Relaxed structures: TaMoS3Se

One point defect at a time was put into TaMoS3Se: Mo vacancy; Ta vacancy. The perfect cell has 24 atoms. Its lattice was held, and the atoms relaxed.

TaMoS3Se (P3m1), relaxed in r2SCAN+D3(BJ):
{"group": "P3m1", "cell": {"a": 3.278, "c": 12.463}, "sites": [["Mo", "1a", 0, 0, 0.7534], ["S", "1a", 0, 0, 0.1178], ["S", "1c", "2/3", "1/3", 0.6314], ["S", "1c", "2/3", "1/3", 0.8753], ["Se", "1a", 0, 0, 0.3807], ["Ta", "1c", "2/3", "1/3", 0.2413]]}

A neutral Mo vacancy in TaMoS3Se (P3m1), 24-atom cell, relaxed in r2SCAN+D3(BJ):
{"group": "P3m1", "cell": {"a": 6.556, "c": 12.463}, "sites": [["Mo", "3d", 0.5072, 0.0145, 0.2462], ["S", "1a", 0, 0, 0.8793], ["S", "1b", "1/3", "2/3", 0.127], ["S", "1b", "1/3", "2/3", 0.3654], ["S", "3d", 0.0035, 0.5018, 0.8834], ["S", "3d", 0.3478, 0.1739, 0.1239], ["S", "3d", 0.3479, 0.174, 0.369], ["Se", "1a", 0, 0, 0.6231], ["Se", "3d", 0.0007, 0.5004, 0.6181], ["Ta", "1b", "1/3", "2/3", 0.7582], ["Ta", "3d", 0.3428, 0.1714, 0.7592]]}

A neutral Mo vacancy in TaMoS3Se (P3m1), 24-atom cell, relaxed in PBE+D3(BJ):
{"group": "P3m1", "cell": {"a": 6.514, "c": 12.201}, "sites": [["Mo", "3d", 0.5055, 0.0111, 0.2466], ["S", "1a", 0, 0, 0.886], ["S", "1b", "1/3", "2/3", 0.1235], ["S", "1b", "1/3", "2/3", 0.3697], ["S", "3d", 0.0006, 0.5003, 0.887], ["S", "3d", 0.344, 0.172, 0.3719], ["S", "3d", 0.3449, 0.1724, 0.1214], ["Se", "1a", 0, 0, 0.6152], ["Se", "3d", 0.0003, 0.5002, 0.614], ["Ta", "1b", "1/3", "2/3", 0.7591], ["Ta", "3d", 0.3351, 0.1676, 0.759]]}

A neutral Ta vacancy in TaMoS3Se (P3m1), 24-atom cell, relaxed in r2SCAN+D3(BJ):
23
Lattice="6.5557 0 0 -3.2778 5.6774 0 0 0 12.4627" pbc="T T T"
S 4.9 0.948 1.546
S 1.619 0.951 1.546
S -0.015 3.789 1.546
S 3.26 3.789 1.539
Mo 3.258 0.005 3.064
Mo 6.537 0.005 3.064
Mo 1.62 2.843 3.064
Mo 4.903 2.841 3.057
S 1.618 0.952 4.589
S 4.893 0.953 4.582
S -0.024 3.793 4.582
S 3.272 3.782 4.569
Se 1.697 3.308 7.535
Se 2.895 5.383 7.535
Se -1.532 2.771 7.878
Se 2.941 0.188 8.025
Ta 3.258 3.79 9.545
Ta 4.876 0.816 9.602
Ta 0.087 3.876 9.602
S 0.165 0.018 10.86
S 1.7 2.677 10.86
S -1.599 2.809 11.049
S 0.128 5.597 11.227

A neutral Ta vacancy in TaMoS3Se (P3m1), 24-atom cell, relaxed in PBE+D3(BJ):
23
Lattice="6.5142 0 0 -3.2571 5.6415 0 0 0 12.2014" pbc="T T T"
S 1.606 0.947 1.479
S 4.866 0.94 1.474
S -0.015 3.769 1.474
S 3.238 3.766 1.469
Mo 3.234 0.007 3.006
Mo 6.493 0.006 3.005
Mo 1.608 2.827 3.005
Mo 4.872 2.823 2.994
S 1.604 0.948 4.541
S 4.858 0.949 4.533
S -0.027 3.771 4.533
S 3.255 3.756 4.515
Se 1.69 3.246 7.343
Se 2.914 5.366 7.343
Se -1.532 2.759 7.651
Se 2.938 0.178 7.759
Ta 4.857 0.816 9.39
Ta 0.088 3.838 9.39
Ta 3.247 3.761 9.364
S 0.164 0.025 10.696
S 1.683 2.657 10.696
S -1.58 2.786 10.867
S 0.079 5.589 10.992
